Computed properties of RhCuAl3 (P-3m1)

RhCuAl3 was built from PtCuAl3 (P-3m1; itself made from Pt2Al3 by substitution) by replacing Pt by Rh.

How was it computed?
VASP relaxed the cell in PBE, with PBE PAW potentials (Al, Cu, Rh_pv), a 500 eV cutoff, Gaussian smearing of 0.1 eV. A copy was also relaxed with the machine-learned potential SevenNet-l3i5.

Computing times, on virtual CPUs of a shared server
Method | k-points | One run
PBE (VASP) | 8×8×3 | not given
r2SCAN (GPAW) | 8×8×3 | 2 min on 6 CPUs
SevenNet-l3i5 | n/a | under 1 s on 1 CPU
One run is the wall time to compute the 10-atom cell from scratch, at fixed geometry with those k-points, plus any analysis of its bands, orbitals and charges, which differs between methods.

The density of states is a broadened average over interpolated bands, and can be 20% or more from the value at the Fermi level itself.

What does the calculation predict?
Formation energy (eV/atom): PBE gives −0.585, SevenNet-l3i5 gives −0.589
Volume per atom (Å³): PBE gives 15.41, SevenNet-l3i5 gives 15.45
Bulk modulus (GPa): SevenNet-l3i5 gives 128
Density of states at E_F (states/eV per atom): PBE gives 0.27

It has no band gap in PBE.

What is known of its stability?
At 0 K, SevenNet-l3i5 finds no imaginary vibration in a supercell of 40 atoms.

Where are the atoms?
data_RhCuAl3
_symmetry_space_group_name_H-M 'P-3m1'
_symmetry_Int_Tables_number 164
_cell_length_a 4.168
_cell_length_b 4.168
_cell_length_c 10.247
_cell_angle_alpha 90
_cell_angle_beta 90
_cell_angle_gamma 120
loop_
_atom_site_label
_atom_site_fract_x
_atom_site_fract_y
_atom_site_fract_z
Al1 0 0 0.2296
Al2 0.3333 0.6667 0.0686
Al3 0.6667 0.3333 0.427
Cu1 0.3333 0.6667 0.3293
Rh1 0.6667 0.3333 0.1817